Relaxed structures: KNO3

In KNO3, one K atom in 7 was replaced by Na, Sr or Ba. All runs used one cell of 35 atoms, in which the atoms and the lattice relaxed.

KNO3 (R3m), relaxed in PBE (Quantum ESPRESSO):
{"group": "R3m", "cell": {"a": 5.505, "c": 9.431}, "sites": [["K", "3a", 0, 0, 0.9925], ["N", "3a", 0, 0, 0.5483], ["O", "9b", 0.2006, 0.4011, 0.2163]]}

Na substituting for K in KNO3 (R3m), 1 in 7, relaxed in r2SCAN (VASP):
{"group": "R3", "cell": {"a": 14.264, "c": 8.622}, "sites": [["K", "9b", 0.0473, 0.2395, 0.6493], ["K", "9b", 0.1399, 0.7145, 0.9827], ["N", "3a", 0, 0, 0.5465], ["N", "9b", 0.0469, 0.233, 0.2122], ["N", "9b", 0.1519, 0.7137, 0.5553], ["Na", "3a", 0, 0, 0.9993], ["O", "9b", 0.0227, 0.4992, 0.8841], ["O", "9b", 0.0281, 0.1368, 0.2071], ["O", "9b", 0.0492, 0.8488, 0.8922], ["O", "9b", 0.0745, 0.733, 0.5518], ["O", "9b", 0.0813, 0.3842, 0.8844], ["O", "9b", 0.0965, 0.0772, 0.5479], ["O", "9b", 0.209, 0.0851, 0.8932]]}

Na substituting for K in KNO3 (R3m), 1 in 7, relaxed in PBE (Quantum ESPRESSO):
{"group": "R3", "cell": {"a": 14.423, "c": 9.31}, "sites": [["K", "9b", 0.047, 0.2394, 0.6585], ["K", "9b", 0.1399, 0.7142, 0.9905], ["N", "3a", 0, 0, 0.5459], ["N", "9b", 0.0475, 0.2334, 0.2098], ["N", "9b", 0.1512, 0.714, 0.5541], ["Na", "3a", 0, 0, 0.0001], ["O", "9b", 0.0227, 0.499, 0.8818], ["O", "9b", 0.0292, 0.1381, 0.2039], ["O", "9b", 0.0482, 0.847, 0.891], ["O", "9b", 0.0746, 0.7334, 0.55], ["O", "9b", 0.0814, 0.3852, 0.8818], ["O", "9b", 0.0956, 0.0769, 0.5471], ["O", "9b", 0.2097, 0.4566, 0.5583]]}

Sr substituting for K in KNO3 (R3m), 1 in 7, spin-polarized, relaxed in r2SCAN (VASP):
{"group": "R3", "cell": {"a": 14.256, "c": 8.752}, "sites": [["K", "9b", 0.0492, 0.2432, 0.647], ["K", "9b", 0.1374, 0.7145, 0.9885], ["N", "3a", 0, 0, 0.5478], ["N", "9b", 0.0464, 0.2328, 0.2142], ["N", "9b", 0.153, 0.7129, 0.5521], ["O", "9b", 0.023, 0.4991, 0.8869], ["O", "9b", 0.0281, 0.1358, 0.2068], ["O", "9b", 0.0513, 0.8525, 0.8921], ["O", "9b", 0.076, 0.7327, 0.5462], ["O", "9b", 0.0829, 0.3844, 0.887], ["O", "9b", 0.0968, 0.0771, 0.5498], ["O", "9b", 0.205, 0.0817, 0.8921], ["Sr", "3a", 0, 0, 0.9903]]}

Sr substituting for K in KNO3 (R3m), 1 in 7, spin-polarized, relaxed in PBE (Quantum ESPRESSO):
{"group": "R3", "cell": {"a": 14.362, "c": 9.473}, "sites": [["K", "9b", 0.0474, 0.8042, 0.671], ["K", "9b", 0.1386, 0.4239, 0.0091], ["N", "3a", 0, 0, 0.4531], ["N", "9b", 0.0464, 0.821, 0.1137], ["N", "9b", 0.1483, 0.4341, 0.4574], ["O", "9b", 0.0118, 0.6006, 0.7894], ["O", "9b", 0.0187, 0.9225, 0.4515], ["O", "9b", 0.0312, 0.2802, 0.7828], ["O", "9b", 0.0811, 0.2041, 0.1053], ["O", "9b", 0.1365, 0.0304, 0.802], ["O", "9b", 0.1661, 0.3562, 0.45], ["O", "9b", 0.1865, 0.7173, 0.7733], ["Sr", "3a", 0, 0, 0.0041]]}

Ba substituting for K in KNO3 (R3m), 1 in 7, spin-polarized, relaxed in r2SCAN (VASP):
{"group": "R3", "cell": {"a": 14.398, "c": 8.784}, "sites": [["Ba", "3a", 0, 0, 0.0182], ["K", "9b", 0.048, 0.8061, 0.6772], ["K", "9b", 0.1409, 0.4246, 0.0198], ["N", "3a", 0, 0, 0.4498], ["N", "9b", 0.047, 0.8126, 0.1183], ["N", "9b", 0.1437, 0.4305, 0.4491], ["O", "9b", 0.0031, 0.6003, 0.7847], ["O", "9b", 0.0197, 0.9237, 0.4475], ["O", "9b", 0.0307, 0.2847, 0.7786], ["O", "9b", 0.0898, 0.2136, 0.1153], ["O", "9b", 0.1398, 0.0278, 0.7857], ["O", "9b", 0.163, 0.3542, 0.4452], ["O", "9b", 0.1772, 0.7166, 0.7806]]}

Ba substituting for K in KNO3 (R3m), 1 in 7, spin-polarized, relaxed in PBE (Quantum ESPRESSO) (doubtful: it relaxed to a cell whose proportions differ from the given one's by over 8%):
{"group": "R3", "cell": {"a": 14.472, "c": 9.604}, "sites": [["Ba", "3a", 0, 0, 0.0082], ["K", "9b", 0.0477, 0.8058, 0.6686], ["K", "9b", 0.1406, 0.4248, 0.0086], ["N", "3a", 0, 0, 0.4523], ["N", "9b", 0.047, 0.8143, 0.1186], ["N", "9b", 0.1443, 0.4304, 0.4531], ["O", "9b", 0.0052, 0.6005, 0.7894], ["O", "9b", 0.0194, 0.9237, 0.4506], ["O", "9b", 0.0302, 0.2839, 0.7814], ["O", "9b", 0.0884, 0.212, 0.1133], ["O", "9b", 0.1401, 0.0288, 0.7918], ["O", "9b", 0.1631, 0.3539, 0.4487], ["O", "9b", 0.1788, 0.7163, 0.7801]]}
